Computed properties of CaFeNiSi2 (I-4m2)

The starting structure is a calculated one from the Alexandria database (agm005018811).

r2SCAN: meta-GGA DFT (our DFT code), gave the structure
HSE06: hybrid DFT (our DFT code), relaxed for itself
PBEsol: plane-wave DFT (our DFT code), relaxed for itself
MACE-MPA-0: machine-learned potential, relaxed for itself

Computing times, on virtual CPUs of a shared AMD EPYC server
Method | k-points | One run
r2SCAN (our DFT code) | 11×11×11 | 59 s on 1 CPU
r2SCAN (VASP) | 11×11×11 | not given
PBEsol (our DFT code) | 11×11×11 | 40 s on 1 CPU
rSCAN (VASP) | 11×11×11 | not given
r2SCAN-L (VASP) | 11×11×11 | not given
HSE06 (our DFT code) | 9×9×9 | 80 s on 6 CPUs
MACE-MPA-0 | n/a | under 1 s on 1 CPU
PBEsol+DMFT (w2dynamics) | 14×14×14 | not given
One run is the wall time to compute the 5-atom cell from scratch, at fixed geometry with those k-points, plus any analysis of its bands, orbitals and charges, which differs between methods. DMFT's k-points and times are for primitive cells, which can have fewer atoms, and one run covers its bands and all the iterations of its loop.

The properties listed below are for a state with no moment on Fe or Ni. HSE06 tends to make a metal's bands too wide and its moments too large, so a GGA is often nearer to measurement. The density of states is a broadened average over interpolated bands, and can be 20% or more from the value at the Fermi level itself. The k-mesh alone can make changes of about 3% in the density of states, so its trend here is hardly resolved. A review of the runs doubts the density of states, as the average over energy may be far from the value at the Fermi level itself, and can even change the other way.

The crystal is tetragonal (I-4m2). Its primitive cell in POSCAR format:
CaFeNiSi2
1.0
0.0002 -3.8849 0
-3.8849 -0.0002 0
-1.9424 -1.9426 -4.9599
Si Ca Fe Ni
2 1 1 1
Direct
0.3685 0.3685 0.263
0.6315 0.6315 0.737
0 0 0
0.25 0.75 0.5
0.75 0.25 0.5

At 0 K, PBEsol finds no imaginary vibration at the zone centre.

Property | r2SCAN | HSE06 | PBEsol | MACE-MPA-0
Formation energy (eV/atom) | −0.480 | −0.303 | −0.622 | −0.549
Volume per atom (Å³) | 14.97 | 14.88 | 14.70 | 15.42
Bulk modulus (GPa) | n/a | 117 | 122 | 103
Density of states at E_F (states/eV per atom) | 0.39 | 0.23 | 0.49 | n/a
Shear modulus (GPa) | n/a | 91 | 82 | 66
Debye temperature from elasticity (K) | n/a | 588 | 560 | 504
Highest phonon at Γ (cm⁻¹) | n/a | 392 | 400 | 330

It has no band gap in r2SCAN. It has none in HSE06 either. Dynamical mean-field theory (PBEsol+DMFT in w2dynamics; U = 6.6 eV and J = 0.82 eV on Fe d; U = 8.5 eV and J = 0.93 eV on Ni d) describes the paramagnet at 600 K. Such results depend on U and J. The paramagnet is a Fermi liquid. It has a mass enhancement of 1.3 and no large unscreened d moment.